Relaxed structures: Sn2Si5Ge7

One point defect at a time was put into Sn2Si5Ge7: Ge vacancy (site 2 of 4); Ge-on-Sn antisite; H interstitial. The perfect cell has 28 atoms. Its lattice was held, and the atoms relaxed.

Sn2Si5Ge7 (Imm2), relaxed in r2SCAN:
{"group": "Imm2", "cell": {"a": 4.034, "b": 28.338, "c": 5.688}, "sites": [["Ge", "2a", 0, 0, 0.7404], ["Ge", "4d", 0, 0.1348, 0.7362], ["Ge", "4d", 0, 0.2925, 0.7822], ["Ge", "4d", 0, 0.4316, 0.7391], ["Si", "2b", 0, 0.5, 0.9959], ["Si", "4d", 0, 0.0681, 0.9969], ["Si", "4d", 0, 0.3643, 0.0004], ["Sn", "4d", 0, 0.211, 0.002]]}

Sn2Si5Ge7 (Imm2), relaxed in PBEsol:
{"group": "Imm2", "cell": {"a": 4.027, "b": 28.309, "c": 5.671}, "sites": [["Ge", "2a", 0, 0, 0.7393], ["Ge", "4d", 0, 0.1344, 0.7362], ["Ge", "4d", 0, 0.2926, 0.7842], ["Ge", "4d", 0, 0.4319, 0.7381], ["Si", "2b", 0, 0.5, 0.997], ["Si", "4d", 0, 0.0678, 0.9978], ["Si", "4d", 0, 0.3648, 0.0004], ["Sn", "4d", 0, 0.2109, 0]]}

A neutral Ge vacancy (site 2 of 4) in Sn2Si5Ge7 (Imm2), 28-atom cell, relaxed in r2SCAN:
27
Lattice="4.0339 0 -5.6876 4.0339 0 5.6876 -2.017 -14.1689 -2.8438" pbc="T T T"
Si 2.011 -14.071 -8.449
Si 4.026 -3.807 -5.654
Si 4.043 -12.137 -5.607
Sn 4.042 -8.119 -5.519
Ge 1.605 -8.289 -4.374
Ge 1.985 -3.776 -4.315
Ge 2.063 -12.109 -4.161
Sn 1.97 -6.036 -2.901
Si 2.028 -14.107 -2.77
Si 1.977 -10.079 -2.776
Si 6.056 -1.892 -2.815
Si 2.003 -1.849 -2.804
Ge 0.006 -14.088 -1.378
Ge 0.015 -10.24 -1.419
Ge 4.034 -1.914 -1.422
Ge 4.034 -14.007 -1.349
Ge 4 -6.2 -1.182
Ge -0.012 -5.857 -1.213
Sn 4.067 -9.656 -1.073
Si 4.021 -3.952 -0.055
Si 4.043 -12.043 0.167
Ge 2.433 -8.25 1.326
Ge 2.029 -3.806 1.378
Ge 1.99 -12.09 1.525
Sn 2.021 -6.045 2.814
Si 2.097 -10.069 2.896
Ge 4.025 -1.856 4.285

A neutral Ge vacancy (site 2 of 4) in Sn2Si5Ge7 (Imm2), 28-atom cell, relaxed in PBEsol:
27
Lattice="4.027 0 -5.6709 4.027 0 5.6709 -2.0135 -14.1546 -2.8354" pbc="T T T"
Si 2.012 -14.043 -8.43
Si 4.034 -12.114 -5.598
Si 4.018 -3.797 -5.627
Sn 4.037 -8.09 -5.453
Ge 1.506 -8.241 -4.418
Ge 1.985 -3.789 -4.281
Ge 2.053 -12.093 -4.158
Sn 2.006 -6.051 -2.857
Si 2.021 -14.099 -2.762
Si 1.954 -10.037 -2.808
Sn 5.991 -6.059 -2.825
Si 2.003 -1.854 -2.787
Si 6.04 -1.89 -2.793
Ge 0.003 -14.071 -1.372
Ge 4.03 -14.002 -1.352
Ge 0.015 -10.202 -1.414
Ge 4.024 -1.935 -1.397
Sn 4.069 -9.688 -1.166
Ge -0.017 -5.851 -1.208
Ge 3.978 -6.297 -1.051
Si 4.011 -3.983 -0.025
Si 4.041 -12.031 0.139
Ge 2.544 -8.177 1.252
Ge 2.017 -3.814 1.4
Ge 1.996 -12.058 1.503
Si 2.123 -10.011 2.833
Ge 4.019 -1.847 4.276

A neutral Ge-on-Sn antisite in Sn2Si5Ge7 (Imm2), 28-atom cell, relaxed in r2SCAN:
28
Lattice="4.0339 0 -5.6876 4.0339 0 5.6876 -2.017 -14.1689 -2.8438" pbc="T T T"
Sn 4.034 -8.18 -5.684
Si 4.034 -3.846 -5.681
Ge 2.023 -12.223 -4.314
Ge 2.021 -3.831 -4.331
Ge 1.93 -8.286 -4.174
Si 2.017 -1.918 -2.857
Si 2.013 -10.285 -2.846
Sn 2.02 -6.014 -2.831
Sn 6.048 -6.018 -2.831
Ge 4.035 -14.135 -1.464
Ge -0.001 -10.337 -1.506
Ge 4.034 -10.214 -1.461
Ge 4.035 -1.982 -1.471
Ge 4.035 -6.035 -1.198
Ge -0.001 -5.873 -1.247
Si 0 -12.231 -0.017
Si 4.034 -12.175 -0.015
Ge 4.034 -8.201 0.026
Si 4.034 -3.93 0.004
Si 4.034 -0.016 -0.019
Ge 2.01 -12.204 1.372
Ge 2.012 -3.844 1.355
Ge 2.016 -0.001 1.376
Ge 2.105 -8.282 1.512
Si 2.017 -14.155 2.824
Si 2.02 -10.275 2.841
Si 2.017 -1.94 2.829
Ge 4.033 -1.933 4.212

A neutral Ge-on-Sn antisite in Sn2Si5Ge7 (Imm2), 28-atom cell, relaxed in PBEsol:
28
Lattice="4.027 0 -5.6709 4.027 0 5.6709 -2.0135 -14.1546 -2.8354" pbc="T T T"
Si 4.027 -3.835 -5.663
Ge 2.02 -12.215 -4.302
Ge 2.017 -3.822 -4.318
Ge 1.926 -8.28 -4.159
Si 2.012 -10.281 -2.836
Sn 2.015 -6.006 -2.826
Sn 6.036 -6.011 -2.827
Si 2.013 -1.911 -2.846
Ge 4.028 -14.118 -1.462
Ge -0.001 -10.33 -1.502
Ge 4.028 -10.205 -1.456
Ge 4.028 -1.981 -1.467
Ge 4.027 -6.029 -1.193
Ge -0.002 -5.864 -1.241
Si 0 -12.222 -0.014
Si 4.027 -12.163 -0.013
Sn 0.001 -8.172 0
Ge 4.028 -8.194 0.023
Si 4.028 -3.924 0.003
Si 4.027 -0.018 -0.017
Ge 2.007 -12.194 1.367
Ge 2.01 -3.837 1.35
Ge 2.012 -0.001 1.369
Ge 2.102 -8.276 1.51
Si 2.014 -14.14 2.818
Si 2.015 -10.27 2.835
Si 2.014 -1.935 2.823
Ge 4.026 -1.927 4.198

A neutral H interstitial in Sn2Si5Ge7 (Imm2), 28-atom cell, relaxed in r2SCAN:
29
Lattice="4.0339 0 -5.6876 4.0339 0 5.6876 -2.017 -14.1689 -2.8438" pbc="T T T"
Si 4.017 -12.268 -5.695
Sn 3.942 -8.294 -5.663
Si 4.009 -3.771 -5.649
Ge 1.994 -12.241 -4.334
Ge 1.912 -8.319 -4.093
Sn 2.121 -5.985 -2.922
Si 2.004 -1.917 -2.856
Si 1.995 -10.346 -2.841
Si 6.046 -10.343 -2.849
Ge 4.017 -14.167 -1.481
Ge -0.02 -10.413 -1.508
Ge 4.023 -10.358 -1.515
Ge 4.033 -1.931 -1.497
Ge 4.183 -5.879 -1.293
Ge 0.462 -5.905 -0.9
Si 4.012 -12.242 -0.024
Sn 3.944 -8.183 -0.035
Si 4.001 -3.844 -0.032
Si 4.017 -0.004 -0.027
H 1.695 -6.002 0.131
Ge 6.002 -3.789 1.324
Ge 2.002 -12.237 1.357
Ge 2.022 -3.795 1.371
Ge 2.009 -0.005 1.368
Ge 1.96 -8.298 1.626
Si 2.009 -14.156 2.833
Si 2.029 -1.908 2.839
Sn 2.261 -5.983 2.87
Ge 4.028 -1.903 4.214

A neutral H interstitial in Sn2Si5Ge7 (Imm2), 28-atom cell, relaxed in PBEsol:
29
Lattice="4.027 0 -5.6709 4.027 0 5.6709 -2.0135 -14.1546 -2.8354" pbc="T T T"
Si 4.004 -12.257 -5.677
Sn 3.913 -8.279 -5.66
Si 3.993 -3.768 -5.631
Ge 1.981 -12.233 -4.33
Ge 1.874 -8.313 -4.095
Sn 2.127 -5.981 -2.932
Si 1.998 -1.916 -2.851
Si 6.028 -14.143 -2.844
Si 1.993 -10.339 -2.841
Ge -0.017 -10.405 -1.509
Ge 4.015 -10.348 -1.516
Ge 4.022 -1.931 -1.499
Ge 4.196 -5.872 -1.305
Ge 0.532 -5.899 -0.863
Si 3.995 -12.231 -0.028
Sn 3.893 -8.166 -0.05
Si 3.971 -3.844 -0.038
Si 4.003 -0.006 -0.031
H 1.775 -5.99 0.202
Ge 5.973 -3.785 1.308
Ge 1.992 -12.227 1.35
Ge 2.006 -3.803 1.374
Ge 2.002 -0.008 1.36
Ge 6.016 -0.001 1.351
Ge 1.923 -8.271 1.635
Si 2.008 -10.331 2.826
Si 2.024 -1.906 2.833
Sn 2.33 -5.973 2.89
Ge 4.022 -1.902 4.199
